Relaxed structures: Ni3V2O8

In Ni3V2O8, one V atom in 4 was replaced by Zn or Ga. All runs used one cell of 26 atoms, in which the atoms and the lattice relaxed.

Zn substituting for V in Ni3V2O8 (Cmce), 1 in 4, spin-polarized, relaxed in r2SCAN:
26
Lattice="-5.7662 0 0 -2.8831 5.6632 -0.0283 0 0.041 -8.2236" pbc="T T T"
O -4.257 1.386 -8.202
O -1.509 1.386 -8.202
Ni -2.883 5.677 -8.23
V -5.766 4.234 -7.296
O -5.766 2.829 -6.304
O -5.766 5.649 -6.232
O -2.883 5.68 -6.199
Ni -4.302 1.509 -6.148
Ni -1.464 1.509 -6.148
O -2.883 2.923 -6.056
V -2.883 4.315 -5.063
O -4.19 1.353 -4.254
O -1.576 1.353 -4.254
Ni -2.883 0.073 -4.129
O -7.229 4.398 -4.07
O -4.303 4.398 -4.07
Zn -5.766 1.433 -3.181
O -5.766 3.055 -2.138
Ni -7.205 4.206 -2.078
Ni -4.328 4.206 -2.078
O -5.766 5.672 -2.108
O -2.883 5.437 -1.954
O -2.883 2.857 -1.946
V -2.883 1.426 -0.973
O -7.151 4.27 -0.066
O -4.381 4.27 -0.066

Zn substituting for V in Ni3V2O8 (Cmce), 1 in 4, spin-polarized, relaxed in PBEsol:
26
Lattice="-5.7359 0 0 -2.8679 5.6233 -0.0217 0 0.0315 -8.1583" pbc="T T T"
Ni -2.868 5.639 -8.16
O -4.255 1.361 -8.105
O -1.48 1.361 -8.105
V -5.736 4.184 -7.243
O -5.736 2.773 -6.234
O -5.736 5.6 -6.178
Ni -4.282 1.483 -6.106
Ni -1.454 1.483 -6.106
O -2.868 5.633 -6.142
O -2.868 2.848 -6.027
V -2.868 4.253 -5.012
O -4.161 1.36 -4.243
O -1.575 1.36 -4.243
Ni -2.868 0.068 -4.103
O -7.182 4.368 -4.021
O -4.29 4.368 -4.021
Zn -5.736 1.428 -3.16
O -2.868 0.02 -2.073
O -5.736 3.022 -2.088
Ni -7.168 4.178 -2.061
Ni -4.303 4.178 -2.061
O -2.868 2.844 -1.937
O -2.868 5.416 -1.924
V -2.868 1.419 -0.949
O -7.134 4.252 -0.071
O -4.337 4.252 -0.071

Ga substituting for V in Ni3V2O8 (Cmce), 1 in 4, spin-polarized, relaxed in r2SCAN:
26
Lattice="-5.7778 0 0 -2.8889 5.6542 -0.0288 0 0.0415 -8.2264" pbc="T T T"
Ni -2.889 5.684 -8.251
O -4.265 1.388 -8.192
O -1.513 1.388 -8.192
V -5.778 4.251 -7.297
O -5.778 2.84 -6.312
O -5.778 5.655 -6.207
O -2.889 5.672 -6.215
Ni -4.323 1.512 -6.149
Ni -1.455 1.512 -6.149
O -2.889 2.896 -6.043
V -2.889 4.309 -5.087
O -4.251 1.343 -4.211
O -1.526 1.343 -4.211
Ni -2.889 0.054 -4.112
O -7.242 4.387 -4.1
O -4.314 4.387 -4.1
Ga -5.778 1.398 -3.157
O -5.778 2.969 -2.177
O -2.889 0.019 -2.077
Ni -7.226 4.183 -2.093
Ni -4.33 4.183 -2.093
O -2.889 5.524 -2.005
O -2.889 2.847 -1.938
V -2.889 1.422 -0.963
O -7.161 4.277 -0.064
O -4.394 4.277 -0.064

Ga substituting for V in Ni3V2O8 (Cmce), 1 in 4, spin-polarized, relaxed in PBEsol:
26
Lattice="-5.7471 0 0 -2.8735 5.6189 -0.0248 0 0.0358 -8.1626" pbc="T T T"
Ni -2.874 5.649 -8.182
O -4.262 1.367 -8.1
O -1.486 1.367 -8.1
V -5.747 4.21 -7.249
O -5.747 2.794 -6.248
O -5.747 5.608 -6.154
O -2.874 5.637 -6.16
Ni -4.303 1.493 -6.109
Ni -1.444 1.493 -6.109
O -2.874 2.834 -6.016
V -2.874 4.257 -5.035
O -4.212 1.352 -4.205
O -1.535 1.352 -4.205
Ni -2.874 0.047 -4.08
O -7.197 4.355 -4.042
O -4.297 4.355 -4.042
Ga -5.747 1.403 -3.155
O -2.874 0.027 -2.068
O -5.747 2.95 -2.126
Ni -7.187 4.163 -2.075
Ni -4.307 4.163 -2.075
O -2.874 5.489 -1.982
O -2.874 2.842 -1.926
V -2.874 1.419 -0.941
O -7.142 4.261 -0.079
O -4.352 4.261 -0.079
